Relaxed structures: SiGeS4

Superlattices of SiGeS4 and SiGeSe4 were built with (001) interfaces. Each has n planes of S and then n of Se, and n was varied. Indices refer to the conventional cell of the ordered crystal (P21). Each stands free: its atoms and lattice relaxed, so the two kinds of layer share one in-plane lattice. The two pure crystals are given unstrained, in the same structure.

SiGeS4 (P21), relaxed in HSE06+D3 (VASP):
{"group": "P2_1", "cell": {"a": 5.947, "b": 8.026, "c": 6.394, "beta": 103.22}, "sites": [["Ge", "2a", 0.3662, 0.6382, 0.1205], ["S", "2a", 0.228, 0.8618, 0.2495], ["S", "2a", 0.2397, 0.5985, 0.7695], ["S", "2a", 0.255, 0.1472, 0.7483], ["S", "2a", 0.2577, 0.3893, 0.2151], ["Si", "2a", 0.1361, 0.365, 0.8765]]}

SiGeSe2S2 (P1), 1 + 1 superlattice, relaxed in HSE06+D3 (VASP):
12
Lattice="0.0058 6.1164 0.0334 0.0102 1.4467 6.4023 8.2695 0.0072 0.0117" pbc="T T T"
Ge 5.228 2.54 0.769
Si 7.2 5.619 0.789
Se 3.136 3.384 1.474
Se 7.209 3.494 1.584
Se 0.909 6.422 1.583
Se 5.276 6.455 1.623
S 1.287 4.058 4.789
S 2.945 7.015 4.808
S 4.88 4.274 4.985
S 7.454 1.249 5.062
Ge 1.205 1.994 5.632
Si 2.989 5.033 5.617

SiGeSe2S2 (P1), 1 + 1 superlattice, relaxed in rVV10 (our DFT code):
12
Lattice="0.0089 6.1562 -0.0267 0.0079 1.3937 6.1059 8.2748 0.0115 0.0073" pbc="T T T"
Si 7.205 5.602 0.739
Ge 5.234 2.498 0.756
Se 3.113 3.43 1.466
Se 7.299 3.445 1.544
Se 5.218 6.403 1.566
Se 0.924 6.474 1.564
S 1.228 4.119 4.46
S 3.022 7.073 4.454
S 4.889 4.227 4.618
S 7.429 1.187 4.74
Ge 1.199 2.007 5.32
Si 2.999 5.06 5.266

SiGeSe2S2 (P1), 1 + 1 superlattice, relaxed in r2SCAN+D3(BJ) (our DFT code):
12
Lattice="0.0066 6.0717 -0.0262 0.0056 1.3752 6.1405 8.2267 0.0083 0.005" pbc="T T T"
Ge 5.202 2.489 0.732
Si 7.162 5.546 0.719
Se 3.119 3.358 1.449
Se 7.207 3.423 1.518
Se 0.909 6.372 1.53
Se 5.218 6.36 1.531
S 1.236 4.024 4.529
S 2.967 6.957 4.522
S 4.856 4.177 4.678
S 7.402 1.175 4.782
Si 2.976 4.968 5.327
Ge 1.187 1.954 5.373

SiGeSe2S2 (P21), 2 + 2 superlattice, relaxed in HSE06+D3 (VASP):
{"group": "P2_1", "cell": {"a": 6.112, "b": 8.282, "c": 13.015, "beta": 102.84}, "sites": [["Ge", "2a", 0.1298, 0.6448, 0.1845], ["Ge", "2a", 0.1398, 0.6314, 0.6956], ["S", "2a", 0.2322, 0.4007, 0.1395], ["S", "2a", 0.2386, 0.1542, 0.8829], ["S", "2a", 0.2674, 0.5878, 0.8674], ["S", "2a", 0.278, 0.854, 0.1176], ["Se", "2a", 0.251, 0.379, 0.6396], ["Se", "2a", 0.2515, 0.1372, 0.369], ["Se", "2a", 0.2543, 0.6095, 0.3678], ["Se", "2a", 0.2654, 0.8716, 0.6322], ["Si", "2a", 0.3572, 0.3707, 0.3045], ["Si", "2a", 0.3683, 0.3592, 0.818]]}

SiGeSe2S2 (P21), 2 + 2 superlattice, relaxed in rVV10 (our DFT code):
{"group": "P2_1", "cell": {"a": 6.151, "b": 8.299, "c": 12.438, "beta": 102.41}, "sites": [["Ge", "2a", 0.1185, 0.6447, 0.1801], ["Ge", "2a", 0.1303, 0.631, 0.6927], ["S", "2a", 0.2324, 0.3979, 0.1326], ["S", "2a", 0.2549, 0.148, 0.8906], ["S", "2a", 0.2655, 0.8623, 0.1105], ["S", "2a", 0.2676, 0.5879, 0.8762], ["Se", "2a", 0.2536, 0.6112, 0.3766], ["Se", "2a", 0.2537, 0.8816, 0.6283], ["Se", "2a", 0.2538, 0.3754, 0.6326], ["Se", "2a", 0.2669, 0.1292, 0.3736], ["Si", "2a", 0.3657, 0.371, 0.3073], ["Si", "2a", 0.3788, 0.3597, 0.823]]}

SiGeSe2S2 (P21), 2 + 2 superlattice, relaxed in r2SCAN+D3(BJ) (our DFT code):
{"group": "P2_1", "cell": {"a": 6.069, "b": 8.24, "c": 12.515, "beta": 102.22}, "sites": [["Ge", "2a", 0.1231, 0.6441, 0.1825], ["Ge", "2a", 0.1358, 0.6312, 0.6945], ["S", "2a", 0.2311, 0.3997, 0.1343], ["S", "2a", 0.2477, 0.15, 0.8862], ["S", "2a", 0.2682, 0.5883, 0.8731], ["S", "2a", 0.2695, 0.8586, 0.1146], ["Se", "2a", 0.2518, 0.3785, 0.6347], ["Se", "2a", 0.2537, 0.61, 0.373], ["Se", "2a", 0.2574, 0.133, 0.3711], ["Se", "2a", 0.2599, 0.8759, 0.6306], ["Si", "2a", 0.3608, 0.3707, 0.3056], ["Si", "2a", 0.3745, 0.3598, 0.8201]]}
